Relaxed structures: CuIrS2

Films of CuIrS2 were cut with (010), (100) or (110) faces. Each has the bulk's composition, and bare surfaces. Indices refer to the conventional cell of the ordered crystal (P21/m). The in-plane lattice was held at the bulk's, and all atoms relaxed.

The (010) surface of CuIrS2 (P21/m), 12.5 Å film, relaxed in PBEsol:
28
Lattice="6.8358 -0.0006 0 -1.8636 5.8817 0 0 0 23.677" pbc="T T F"
S 3.482 3.821 6.57
S 0.486 5.23 6.565
Ir 3.03 1.563 6.703
Cu 5.348 4.684 7.097
Cu -0.279 0.95 8.248
S 4.381 0.771 8.305
S 1.569 2.095 8.323
Ir 1.932 4.42 8.258
Cu 5.28 4.789 9.802
S 3.373 3.837 10.048
S 0.553 5.102 10.046
Ir 3.009 1.487 10.057
S 4.393 0.784 11.839
Cu -0.327 1.087 11.839
S 1.576 2.069 11.839
Ir 1.934 4.416 11.839
Ir 3.009 1.487 13.62
S 3.373 3.837 13.629
S 0.553 5.102 13.631
Cu 5.28 4.789 13.875
S 4.381 0.771 15.372
Cu -0.279 0.95 15.429
S 1.569 2.095 15.355
Ir 1.932 4.42 15.419
Cu 5.348 4.684 16.58
Ir 3.03 1.563 16.974
S 3.482 3.821 17.107
S 0.486 5.23 17.112

The (100) surface of CuIrS2 (P21/m), 11.8 Å film, relaxed in PBEsol:
16
Lattice="3.5593 0 0 0 6.8358 0 0 0 22.9632" pbc="T T F"
S 0.89 3.411 6.636
Ir 2.669 2.038 7.189
Cu 0.89 5.308 7.588
S 0.89 0.611 7.753
S 2.669 2.585 9.388
Cu 2.669 4.732 9.458
Ir 0.89 1.223 10.026
S 2.669 6.593 10.559
S 0.89 1.49 12.404
Ir 2.669 0.024 12.937
Cu 0.89 3.35 13.506
S 0.89 5.498 13.575
S 2.669 0.636 15.21
Cu 2.669 2.774 15.376
Ir 0.89 6.045 15.774
S 2.669 4.672 16.328

The (110) surface of CuIrS2 (P21/m), 12.2 Å film, relaxed in PBEsol:
32
Lattice="6.8358 -0.0006 0 -1.8636 6.8748 0 0 0 24.7195" pbc="T T F"
S 0.311 1.988 7.228
S -0.624 5.377 7.249
Ir 2.062 0.597 7.893
Ir 1.176 4.035 7.911
Cu 4.288 4.63 8.137
Cu 5.442 2.484 8.682
S 3.114 2.671 8.701
S 2.033 6.138 8.773
Cu 5.909 0.036 9.287
S 1.165 0.376 9.908
S 0.238 3.689 9.922
Ir 1.911 2.373 10.822
Ir 0.843 5.767 10.836
S 3.472 0.873 11.864
S 2.434 4.424 11.932
Cu 5.608 1.074 12.181
Cu 4.338 5.303 12.538
S 0.676 1.953 12.788
S -0.363 5.504 12.856
Ir 2.267 0.61 13.884
Ir 1.198 4.004 13.898
S 2.872 2.688 14.798
S 1.944 6.001 14.812
Cu 4.036 6.34 15.433
S 1.076 0.239 15.947
S -0.004 3.706 16.018
Cu 4.503 3.892 16.037
Cu 5.657 1.746 16.582
Ir 1.934 2.342 16.808
Ir 1.047 5.78 16.826
S 3.733 1 17.47
S 2.799 4.389 17.491
